Relaxed structures: Ga3Al2N5

In Ga3Al2N5, every N atom was replaced by P or As. Each began in the structure of Ga3Al2N5, and the atoms and the lattice relaxed within its symmetry.

Ga3Al2N5 (R3m), relaxed in r2SCAN+D4 (VASP):
{"group": "R3m", "cell": {"a": 3.137, "c": 38.45}, "sites": [["Al", "3a", 0, 0, 0.6009], ["Al", "3a", 0, 0, 0.9991], ["Ga", "3a", 0, 0, 0.2012], ["Ga", "3a", 0, 0, 0.3989], ["Ga", "3a", 0, 0, 0.7999], ["N", "3a", 0, 0, 0.0479], ["N", "3a", 0, 0, 0.2521], ["N", "3a", 0, 0, 0.4494], ["N", "3a", 0, 0, 0.65], ["N", "3a", 0, 0, 0.8505]]}

Ga3Al2N5 (R3m), relaxed in LDA (CP2K):
{"group": "R3m", "cell": {"a": 3.127, "c": 38.3}, "sites": [["Al", "3a", 0, 0, 0.601], ["Al", "3a", 0, 0, 0.9991], ["Ga", "3a", 0, 0, 0.2013], ["Ga", "3a", 0, 0, 0.3988], ["Ga", "3a", 0, 0, 0.7999], ["N", "3a", 0, 0, 0.0479], ["N", "3a", 0, 0, 0.2522], ["N", "3a", 0, 0, 0.4493], ["N", "3a", 0, 0, 0.65], ["N", "3a", 0, 0, 0.8505]]}

Ga3Al2P5 (R3m), relaxed in r2SCAN (VASP):
{"group": "R3m", "cell": {"a": 3.86, "c": 47.261}, "sites": [["Al", "3a", 0, 0, 0.4001], ["Al", "3a", 0, 0, 0.9999], ["Ga", "3a", 0, 0, 0.2], ["Ga", "3a", 0, 0, 0.5998], ["Ga", "3a", 0, 0, 0.8001], ["P", "3a", 0, 0, 0.1501], ["P", "3a", 0, 0, 0.35], ["P", "3a", 0, 0, 0.5499], ["P", "3a", 0, 0, 0.7501], ["P", "3a", 0, 0, 0.9499]]}

Ga3Al2P5 (R3m), relaxed in r2SCAN+D4 (VASP):
{"group": "R3m", "cell": {"a": 3.847, "c": 47.106}, "sites": [["Al", "3a", 0, 0, 0.0001], ["Al", "3a", 0, 0, 0.5999], ["Ga", "3a", 0, 0, 0.1998], ["Ga", "3a", 0, 0, 0.4002], ["Ga", "3a", 0, 0, 0.7999], ["P", "3a", 0, 0, 0.0501], ["P", "3a", 0, 0, 0.2499], ["P", "3a", 0, 0, 0.4501], ["P", "3a", 0, 0, 0.6501], ["P", "3a", 0, 0, 0.8499]]}

Ga3Al2P5 (R3m), relaxed in LDA (CP2K):
{"group": "R3m", "cell": {"a": 3.828, "c": 46.874}, "sites": [["Al", "3a", 0, 0, 0.0001], ["Al", "3a", 0, 0, 0.5998], ["Ga", "3a", 0, 0, 0.1998], ["Ga", "3a", 0, 0, 0.4002], ["Ga", "3a", 0, 0, 0.8], ["P", "3a", 0, 0, 0.0502], ["P", "3a", 0, 0, 0.2499], ["P", "3a", 0, 0, 0.4501], ["P", "3a", 0, 0, 0.65], ["P", "3a", 0, 0, 0.8499]]}

Ga3Al2As5 (R3m), relaxed in r2SCAN (VASP):
{"group": "R3m", "cell": {"a": 4.011, "c": 49.12}, "sites": [["Al", "3a", 0, 0, 0], ["Al", "3a", 0, 0, 0.4001], ["As", "3a", 0, 0, 0.15], ["As", "3a", 0, 0, 0.35], ["As", "3a", 0, 0, 0.55], ["As", "3a", 0, 0, 0.75], ["As", "3a", 0, 0, 0.95], ["Ga", "3a", 0, 0, 0.2], ["Ga", "3a", 0, 0, 0.5999], ["Ga", "3a", 0, 0, 0.8001]]}

Ga3Al2As5 (R3m), relaxed in r2SCAN+D4 (VASP):
{"group": "R3m", "cell": {"a": 3.996, "c": 48.942}, "sites": [["Al", "3a", 0, 0, 0], ["Al", "3a", 0, 0, 0.4002], ["As", "3a", 0, 0, 0.15], ["As", "3a", 0, 0, 0.3501], ["As", "3a", 0, 0, 0.5499], ["As", "3a", 0, 0, 0.75], ["As", "3a", 0, 0, 0.95], ["Ga", "3a", 0, 0, 0.2], ["Ga", "3a", 0, 0, 0.5998], ["Ga", "3a", 0, 0, 0.8]]}

Ga3Al2As5 (R3m), relaxed in LDA (CP2K):
{"group": "R3m", "cell": {"a": 3.979, "c": 48.704}, "sites": [["Al", "3a", 0, 0, 0.4001], ["Al", "3a", 0, 0, 0], ["As", "3a", 0, 0, 0.1501], ["As", "3a", 0, 0, 0.35], ["As", "3a", 0, 0, 0.5499], ["As", "3a", 0, 0, 0.75], ["As", "3a", 0, 0, 0.95], ["Ga", "3a", 0, 0, 0.2], ["Ga", "3a", 0, 0, 0.5999], ["Ga", "3a", 0, 0, 0.8001]]}
